Relaxed structures: La5Bi3

One point defect at a time was put into La5Bi3: La interstitial; B interstitial. The perfect cell has 32 atoms. Its lattice was held, and the atoms relaxed.

La5Bi3 (P63/mcm), relaxed in PBE (VASP):
{"group": "P6_3/mcm", "cell": {"a": 9.733, "c": 6.748}, "sites": [["Bi", "6g", 0, 0.3849, 0.25], ["La", "4d", "1/3", "2/3", 0], ["La", "6g", 0, 0.2517, 0.75]]}

A neutral La interstitial in La5Bi3 (P63/mcm), 32-atom cell, relaxed in PBE (VASP):
33
Lattice="9.7329 0 0 -4.8665 8.429 0 0 0 13.496" pbc="T T T"
Bi 3.582 0.053 1.636
Bi 7.877 3.193 1.636
Bi 3.023 5.365 1.639
La 6.985 0.048 1.675
La 6.171 6.138 1.675
La 1.382 2.522 1.874
La 4.828 2.873 3.326
La -0.037 5.683 3.326
La 2.434 0.046 4.992
Bi 5.945 0.048 5.026
La 8.444 2.195 4.992
Bi 6.691 5.237 5.026
La 3.571 6.315 5.002
Bi 1.828 3.296 5.121
La 4.83 2.858 6.698
La -0.052 5.676 6.698
Bi 3.685 0.043 8.322
Bi 7.816 3.277 8.322
La 7.192 0.034 8.371
La 1.192 2.193 8.408
Bi 2.942 5.225 8.383
La 6.055 6.31 8.371
La 4.844 2.839 10.072
La -0.075 5.678 10.072
La 2.671 0.02 11.633
La 8.303 2.388 11.633
Bi 1.779 3.209 11.725
La 3.485 6.165 11.73
Bi 6.027 0.029 11.752
Bi 6.633 5.298 11.752
La 4.788 2.843 13.44
La -0.043 5.633 13.44
La 0.24 0.545 13.468

A neutral B interstitial in La5Bi3 (P63/mcm), 32-atom cell, relaxed in PBE (VASP):
{"group": "P-31m", "cell": {"a": 9.733, "c": 13.496}, "sites": [["B", "1a", 0, 0, 0], ["Bi", "6k", 0, 0.3843, 0.6244], ["Bi", "6k", 0, 0.3932, 0.1263], ["La", "2c", "1/3", "2/3", 0], ["La", "2d", "1/3", "2/3", 0.5], ["La", "4h", "1/3", "2/3", 0.2508], ["La", "6k", 0, 0.232, 0.8819], ["La", "6k", 0, 0.2505, 0.3769]]}
